CaSeO4 (I-4)

CaSeO4 was modelled from MgSeO4 (I-4) by replacing Mg by Ca.

How was it computed?
We optimised the atoms and lattice with plane-wave HSE06 in VASP, keeping the symmetry. For comparison we relaxed it with r2SCAN (VASP) and the machine-learned potential MACE-MPA-0.

Computing times, on virtual CPUs of a shared AMD EPYC server
Method | k-points | One run
HSE06 (VASP) | 4×4×4 | not given
r2SCAN (VASP) | 6×6×6 | not given
TASK (VASP) | 6×6×6 | not given
rSCAN (GPAW) | 6×6×6 | 16 min on 8 CPUs
DD-PBE0 (VASP) | 4×4×4 | not given
HSE06+BSE (VASP) | 6×6×6 | not given
MACE-MPA-0 | n/a | under 1 s on 1 CPU
One run is the wall time to compute the 6-atom cell from scratch, at fixed geometry with those k-points, plus any analysis of its bands, orbitals and charges, which differs between methods. One run of DD-PBE0 (VASP) leaves out the run for its permittivity. Semilocal runs correct the energies, forces and stresses of HSE06 (VASP) for a coarse k-mesh, and a single run's time leaves them out. The time of a method with +BSE in its name includes its semilocal bands and screening, but not the run whose gap it borrows.

The HSE06 k-mesh is coarse, which can put its gap about 0.05 eV off.

Where are the atoms?
The crystal is tetragonal (I-4). Its primitive cell in JSON:
{"lattice_angstrom": [[-3.0353, 3.0353, 4.3265], [3.0353, -3.0353, 4.3265], [3.0353, 3.0353, -4.3265]], "species": ["O", "O", "O", "O", "Ca", "Se"], "fractional": [[0.0635, 0.4358, 0.2159], [0.5642, 0.7801, 0.6277], [0.2199, 0.8476, 0.7841], [0.1524, 0.9365, 0.3723], [0.0, 0.0, 0.0], [0.25, 0.75, 0.5]]}

What is known of its stability?
At 0 K, PBEsol in the program VASP finds almost no stiffness against one strain, though PBEsol in the program Quantum ESPRESSO finds no imaginary vibration at the zone centre.

What does the calculation predict?
Band gap (eV): HSE06 gives 6.24, r2SCAN gives 5.01
Formation energy (eV/atom): HSE06 gives −1.637, r2SCAN gives −1.675, MACE-MPA-0 gives −1.689
Volume per atom (Å³): HSE06 gives 26.57, r2SCAN gives 25.73, MACE-MPA-0 gives 24.19
Bulk modulus (GPa): MACE-MPA-0 gives 12

In HSE06 the gap is direct; the valence edge is mainly O p; the conduction edge is mainly O p, O s and Se s. The hybrid DD-PBE0 in the program VASP disagrees on the band gap, giving 9.71 eV. Excitons were added by the Bethe-Salpeter equation (HSE06+BSE, in VASP), on PBEsol bands moved rigidly to the gap of HSE06. In tests, such excitons' binding energies lay up to 35% above those of published calculations. The ions are held still. In a polar crystal their screening weakens the real binding, at times severalfold if it is well under 1 eV. The equation's k-mesh and limited bands can put its refractive index 5% off, or 10% near the absorption edge. HSE06's gap is often 1 to 3 eV too narrow in a wide-gap crystal, and about 1 eV in a thin film, which puts the excitons too low by as much, and an index up to 15% too high. In HSE06+BSE, the lowest direct exciton's binding energy is 3.23 eV, the lowest bright exciton's energy is 4.75 eV and the mean refractive index at 589 nm is 1.52. The binding energy counts from the smallest direct gap, and that exciton is dark or weak.

What has been measured?
A sample of this composition has been made, with a cell that fits I41/a (Pristacz et al., 2014).